Relaxed structures: RhCo3

Biaxial strain was applied to RhCo3 in the (010) plane. Positive strain is tensile. The atoms and the rest of the lattice relaxed, so that the only stress is the imposed one.

RhCo3 (Cmmm), -0.8% biaxial strain in the (010) plane, spin-polarized, relaxed in PBE (VASP):
{"group": "Cmmm", "cell": {"a": 5.099, "b": 7.239, "c": 2.565}, "sites": [["Co", "2d", 0, 0, 0.5], ["Co", "4e", 0.25, 0.25, 0], ["Rh", "2c", 0, 0.5, 0.5]]}

RhCo3 (Cmmm), +0.8% biaxial strain in the (010) plane, spin-polarized, relaxed in PBE (VASP):
{"group": "Cmmm", "cell": {"a": 5.181, "b": 7.098, "c": 2.606}, "sites": [["Co", "2d", 0, 0, 0.5], ["Co", "4e", 0.25, 0.25, 0], ["Rh", "2c", 0, 0.5, 0.5]]}

RhCo3 (Cmmm), +1.6% biaxial strain in the (010) plane, spin-polarized, relaxed in PBE (VASP):
{"group": "Cmmm", "cell": {"a": 5.222, "b": 7.026, "c": 2.627}, "sites": [["Co", "2d", 0, 0, 0.5], ["Co", "4e", 0.25, 0.25, 0], ["Rh", "2c", 0, 0.5, 0.5]]}

RhCo3 (Cmmm), +1.6% biaxial strain in the (010) plane, other dimensions held, spin-polarized, relaxed in PBE (VASP):
{"group": "Cmmm", "cell": {"a": 5.222, "b": 7.17, "c": 2.627}, "sites": [["Co", "2d", 0, 0, 0.5], ["Co", "4e", 0.25, 0.25, 0], ["Rh", "2c", 0, 0.5, 0.5]]}
